Relaxed structures: ZrSeTe

In a sheet of ZrSeTe, one Se atom in 12 was replaced by As, I or Bi. All runs used one cell of 36 atoms, in which the atoms and the in-plane lattice relaxed.

A sheet of ZrSeTe, relaxed in r2SCAN+D3(BJ)-ATM:
36
Lattice="0 -13.524 0 11.7122 6.762 0 0 0 16.3931" pbc="T T F"
Te 0.976 -9.58 6.541
Te 4.88 -9.58 6.541
Te 2.928 -6.199 6.541
Te 6.832 -6.199 6.541
Te 10.736 -6.199 6.541
Te 0.976 -2.818 6.541
Te 4.88 -2.818 6.541
Te 8.784 -2.818 6.541
Te 2.928 0.563 6.541
Te 6.832 0.563 6.541
Te 10.736 0.563 6.541
Te 8.784 3.944 6.541
Zr 2.928 -10.707 8.393
Zr 0.976 -7.326 8.393
Zr 4.88 -7.326 8.393
Zr 8.784 -7.326 8.393
Zr 2.928 -3.945 8.393
Zr 6.832 -3.945 8.393
Zr 10.736 -3.945 8.393
Zr 0.976 -0.564 8.393
Zr 4.88 -0.564 8.393
Zr 8.784 -0.564 8.393
Zr 6.832 2.817 8.393
Zr 10.736 2.817 8.393
Se 0.976 -11.834 9.852
Se 2.928 -8.453 9.852
Se 6.832 -8.453 9.852
Se 0.976 -5.072 9.852
Se 4.88 -5.072 9.852
Se 8.784 -5.072 9.852
Se 2.928 -1.691 9.852
Se 6.832 -1.691 9.852
Se 10.736 -1.691 9.852
Se 4.88 1.69 9.852
Se 8.784 1.69 9.852
Se 10.736 5.071 9.852

As substituting for Se in a sheet of ZrSeTe, 1 in 12, relaxed in r2SCAN:
36
Lattice="0 -13.5179 0 11.7068 6.7589 0 0 0 16.3931" pbc="T T F"
Te 0.972 -9.575 6.521
Te 4.88 -9.578 6.521
Te 2.928 -6.193 6.521
Te 6.846 -6.205 6.532
Te 10.731 -6.194 6.537
Te 0.978 -2.817 6.537
Te 4.876 -2.819 6.521
Te 8.784 -2.816 6.521
Te 2.91 0.554 6.532
Te 6.828 0.566 6.521
Te 10.731 0.582 6.532
Te 8.778 3.941 6.537
Zr 2.915 -10.713 8.386
Zr 0.972 -7.307 8.386
Zr 4.894 -7.327 8.386
Zr 6.841 -3.954 8.386
Zr 2.924 -3.941 8.402
Zr 10.731 -3.946 8.402
Zr 4.862 -0.568 8.386
Zr 8.784 -0.548 8.386
Zr 6.832 2.817 8.402
Zr 8.832 -7.352 8.45
Zr 0.924 -0.593 8.45
Zr 10.731 2.876 8.45
Se 2.927 -8.449 9.832
Se 4.889 -5.076 9.842
Se 6.829 -1.69 9.832
Se 10.731 -1.677 9.842
Se 4.867 1.683 9.842
Se 0.971 -11.807 9.86
Se 6.814 -8.464 9.86
Se 0.996 -5.075 9.86
Se 8.785 -5.048 9.86
Se 2.942 -1.705 9.86
Se 8.76 1.684 9.86
As 10.731 5.069 9.88

As substituting for Se in a sheet of ZrSeTe, 1 in 12, relaxed in PBEsol:
36
Lattice="0 -13.21 0 11.4402 6.605 0 0 0 16.3931" pbc="T T F"
Te 0.95 -9.355 6.5
Te 4.766 -9.362 6.5
Te 2.864 -6.053 6.5
Te 6.695 -6.067 6.51
Te 10.487 -6.054 6.514
Te 0.954 -2.753 6.514
Te 4.767 -2.757 6.5
Te 8.584 -2.75 6.5
Te 2.839 0.538 6.51
Te 6.669 0.552 6.5
Te 10.487 0.575 6.51
Te 8.579 3.852 6.514
Zr 2.845 -10.469 8.387
Zr 4.784 -7.163 8.387
Zr 8.622 -7.18 8.444
Zr 0.951 -7.137 8.387
Zr 2.862 -3.854 8.401
Zr 6.688 -3.864 8.387
Zr 10.487 -3.852 8.401
Zr 0.911 -0.575 8.444
Zr 4.75 -0.558 8.387
Zr 8.582 -0.532 8.387
Zr 6.672 2.751 8.401
Zr 10.487 2.801 8.444
Se 0.945 -11.541 9.883
Se 2.86 -8.256 9.856
Se 6.662 -8.273 9.883
Se 0.973 -4.956 9.883
Se 4.78 -4.961 9.864
Se 8.589 -4.936 9.883
Se 2.872 -1.668 9.883
Se 6.674 -1.651 9.856
Se 10.487 -1.636 9.864
Se 4.754 1.644 9.864
Se 8.56 1.649 9.883
As 10.487 4.954 9.903

As substituting for Se in a sheet of ZrSeTe, 1 in 12, relaxed in r2SCAN+D3(BJ)-ATM:
36
Lattice="0 -13.4531 0 11.6508 6.7265 0 0 0 16.3931" pbc="T T F"
Te 0.968 -9.529 6.515
Te 4.856 -9.532 6.515
Te 2.915 -6.163 6.515
Te 6.814 -6.176 6.526
Te 10.68 -6.164 6.531
Te 0.973 -2.804 6.531
Te 4.853 -2.806 6.515
Te 8.741 -2.803 6.515
Te 2.896 0.551 6.526
Te 6.795 0.563 6.515
Te 10.68 0.58 6.526
Te 8.736 3.923 6.531
Zr 2.899 -10.662 8.386
Zr 0.968 -7.269 8.386
Zr 4.872 -7.294 8.386
Zr 8.789 -7.316 8.448
Zr 2.913 -3.924 8.401
Zr 6.81 -3.936 8.386
Zr 10.68 -3.924 8.401
Zr 0.921 -0.59 8.448
Zr 4.838 -0.567 8.386
Zr 8.741 -0.543 8.386
Zr 6.796 2.803 8.401
Zr 10.68 2.861 8.448
Se 2.913 -8.408 9.839
Se 4.867 -5.052 9.848
Se 6.796 -1.682 9.839
Se 10.68 -1.668 9.848
Se 4.843 1.675 9.848
Se 0.965 -11.751 9.867
Se 6.781 -8.424 9.867
Se 0.992 -5.051 9.867
Se 8.744 -5.024 9.867
Se 2.928 -1.697 9.867
Se 8.717 1.676 9.867
As 10.68 5.045 9.885

I substituting for Se in a sheet of ZrSeTe, 1 in 12, relaxed in r2SCAN:
36
Lattice="0 -13.5927 0 11.7716 6.7963 0 0 0 16.3931" pbc="T T F"
Te 0.986 -9.636 6.535
Te 4.909 -9.62 6.535
Te 2.934 -6.231 6.535
Te 6.814 -6.2 6.503
Te 4.901 -2.824 6.535
Te 8.824 -2.84 6.535
Te 10.791 0.505 6.503
Te 2.996 0.597 6.503
Te 6.876 0.566 6.535
Te 10.791 -6.263 6.576
Te 0.952 -2.815 6.576
Te 8.858 3.981 6.576
Zr 8.678 -7.276 8.315
Zr 1.132 -0.479 8.315
Zr 10.791 2.657 8.315
Zr 2.977 -10.73 8.392
Zr 0.991 -7.408 8.392
Zr 4.861 -7.349 8.392
Zr 2.929 -3.956 8.379
Zr 10.791 -3.981 8.379
Zr 6.833 -3.933 8.392
Zr 4.949 -0.552 8.392
Zr 8.819 -0.612 8.392
Zr 6.881 2.84 8.379
Se 1.006 -11.884 9.84
Se 6.846 -8.479 9.84
Se 0.977 -5.124 9.84
Se 8.804 -5.087 9.84
Se 2.964 -1.683 9.84
Se 8.833 1.673 9.84
Se 2.943 -8.496 9.884
Se 4.884 -5.085 9.851
Se 6.867 -1.699 9.884
Se 10.791 -1.724 9.851
Se 4.926 1.711 9.851
I 10.791 5.097 10.188

I substituting for Se in a sheet of ZrSeTe, 1 in 12, relaxed in PBEsol:
36
Lattice="0 -13.1561 0 11.3935 6.578 0 0 0 16.3931" pbc="T T F"
Te 0.954 -9.323 6.486
Te 4.749 -9.313 6.486
Te 10.444 -6.055 6.513
Te 2.843 -6.032 6.486
Te 6.601 -6.004 6.47
Te 0.928 -2.728 6.513
Te 4.746 -2.735 6.486
Te 8.541 -2.745 6.486
Te 6.652 0.547 6.486
Te 10.444 0.496 6.47
Te 2.894 0.574 6.47
Te 8.567 3.85 6.513
Zr 8.439 -7.065 8.336
Zr 1.056 -0.487 8.336
Zr 10.444 2.618 8.336
Zr 2.868 -10.402 8.393
Zr 0.951 -7.15 8.393
Zr 4.726 -7.116 8.393
Zr 2.843 -3.834 8.385
Zr 6.627 -3.824 8.393
Zr 10.444 -3.844 8.385
Zr 8.543 -0.572 8.393
Zr 4.769 -0.538 8.393
Zr 6.652 2.744 8.385
Se 0.962 -11.505 9.886
Se 2.849 -8.223 9.909
Se 6.634 -8.216 9.886
Se 0.95 -4.948 9.886
Se 4.731 -4.924 9.9
Se 8.533 -4.927 9.886
Se 10.444 -1.664 9.9
Se 2.861 -1.638 9.886
Se 6.646 -1.645 9.909
Se 8.545 1.63 9.886
Se 4.764 1.654 9.9
I 10.444 4.933 10.213

I substituting for Se in a sheet of ZrSeTe, 1 in 12, relaxed in r2SCAN+D3(BJ)-ATM:
36
Lattice="0 -13.5249 0 11.7129 6.7624 0 0 0 16.3931" pbc="T T F"
Te 0.982 -9.588 6.529
Te 4.884 -9.572 6.529
Te 2.919 -6.2 6.529
Te 6.781 -6.169 6.499
Te 4.877 -2.809 6.529
Te 8.779 -2.825 6.529
Te 10.737 0.503 6.499
Te 2.98 0.593 6.499
Te 6.842 0.562 6.529
Te 10.737 -6.231 6.568
Te 0.948 -2.802 6.568
Te 8.813 3.961 6.568
Zr 8.639 -7.242 8.315
Zr 1.123 -0.479 8.315
Zr 10.737 2.649 8.315
Zr 2.962 -10.678 8.393
Zr 0.985 -7.37 8.393
Zr 4.838 -7.312 8.393
Zr 10.737 -3.961 8.378
Zr 2.915 -3.937 8.378
Zr 6.799 -3.915 8.393
Zr 8.776 -0.607 8.393
Zr 4.923 -0.549 8.393
Zr 6.847 2.826 8.378
Se 0.999 -11.825 9.846
Se 6.813 -8.438 9.846
Se 0.973 -5.096 9.846
Se 8.762 -5.063 9.846
Se 2.948 -1.675 9.846
Se 8.788 1.666 9.846
Se 2.928 -8.453 9.891
Se 4.859 -5.06 9.858
Se 6.833 -1.691 9.891
Se 10.737 -1.716 9.858
Se 4.902 1.703 9.858
I 10.737 5.072 10.191

Bi substituting for Se in a sheet of ZrSeTe, 1 in 12, relaxed in r2SCAN:
36
Lattice="0 -13.5442 0 11.7296 6.7721 0 0 0 16.3931" pbc="T T F"
Te 0.974 -9.597 6.51
Te 4.892 -9.596 6.51
Te 2.932 -6.203 6.51
Te 6.848 -6.211 6.518
Te 10.752 -6.221 6.548
Te 0.966 -2.815 6.548
Te 4.883 -2.824 6.51
Te 8.801 -2.825 6.51
Te 2.927 0.561 6.518
Te 6.843 0.569 6.51
Te 10.752 0.571 6.518
Te 8.809 3.957 6.548
Zr 2.927 -10.725 8.37
Zr 0.978 -7.331 8.37
Zr 4.892 -7.34 8.37
Zr 8.793 -7.334 8.42
Zr 6.848 -3.953 8.37
Zr 10.752 -3.954 8.391
Zr 2.93 -3.949 8.391
Zr 0.982 -0.562 8.42
Zr 4.883 -0.568 8.37
Zr 8.797 -0.559 8.37
Zr 6.845 2.823 8.391
Zr 10.752 2.816 8.42
Se 0.979 -11.817 9.849
Se 2.933 -8.465 9.824
Se 6.812 -8.482 9.849
Se 1.007 -5.097 9.849
Se 4.897 -5.085 9.826
Se 8.796 -5.045 9.849
Se 2.963 -1.709 9.849
Se 6.842 -1.693 9.824
Se 10.752 -1.682 9.826
Se 4.878 1.687 9.826
Se 8.768 1.675 9.849
Bi 10.752 5.079 10.303

Bi substituting for Se in a sheet of ZrSeTe, 1 in 12, relaxed in PBEsol:
36
Lattice="0 -13.2256 0 11.4538 6.6128 0 0 0 16.3931" pbc="T T F"
Te 0.953 -9.365 6.49
Te 4.771 -9.372 6.49
Te 2.867 -6.062 6.49
Te 6.692 -6.068 6.497
Te 10.499 -6.072 6.516
Te 0.946 -2.75 6.516
Te 4.774 -2.759 6.49
Te 8.593 -2.752 6.49
Te 2.854 0.545 6.497
Te 6.678 0.551 6.49
Te 10.499 0.563 6.497
Te 8.599 3.862 6.516
Zr 2.855 -10.473 8.376
Zr 0.956 -7.155 8.376
Zr 4.779 -7.17 8.376
Zr 8.58 -7.158 8.407
Zr 2.865 -3.858 8.388
Zr 6.69 -3.86 8.376
Zr 10.499 -3.857 8.388
Zr 4.766 -0.557 8.376
Zr 0.965 -0.545 8.407
Zr 8.589 -0.543 8.376
Zr 10.499 2.743 8.407
Zr 6.681 2.755 8.388
Se 0.948 -11.545 9.872
Se 2.864 -8.266 9.855
Se 6.661 -8.286 9.872
Se 0.982 -4.967 9.872
Se 4.783 -4.966 9.854
Se 8.597 -4.932 9.872
Se 2.884 -1.673 9.872
Se 6.682 -1.653 9.855
Se 10.499 -1.641 9.854
Se 4.762 1.647 9.854
Se 8.563 1.645 9.872
Bi 10.499 4.959 10.311

Bi substituting for Se in a sheet of ZrSeTe, 1 in 12, relaxed in r2SCAN+D3(BJ)-ATM:
36
Lattice="0 -13.4775 0 11.6719 6.7387 0 0 0 16.3931" pbc="T T F"
Te 0.969 -9.55 6.505
Te 4.868 -9.549 6.505
Te 2.918 -6.173 6.505
Te 6.815 -6.181 6.513
Te 10.699 -6.19 6.541
Te 0.962 -2.802 6.541
Te 4.859 -2.81 6.505
Te 8.758 -2.811 6.505
Te 2.912 0.558 6.513
Te 6.809 0.566 6.505
Te 10.699 0.569 6.513
Te 8.765 3.937 6.541
Zr 2.912 -10.672 8.37
Zr 0.974 -7.294 8.37
Zr 4.868 -7.305 8.37
Zr 8.75 -7.298 8.418
Zr 2.916 -3.93 8.39
Zr 6.815 -3.933 8.37
Zr 10.699 -3.933 8.39
Zr 0.977 -0.559 8.418
Zr 4.858 -0.566 8.37
Zr 8.753 -0.555 8.37
Zr 6.81 2.809 8.39
Zr 10.699 2.803 8.418
Se 2.918 -8.424 9.831
Se 4.874 -5.06 9.833
Se 6.809 -1.685 9.831
Se 10.699 -1.673 9.833
Se 4.853 1.679 9.833
Se 0.973 -11.759 9.855
Se 6.779 -8.44 9.855
Se 1.002 -5.071 9.855
Se 8.754 -5.02 9.855
Se 2.948 -1.701 9.855
Se 8.725 1.667 9.855
Bi 10.699 5.054 10.307
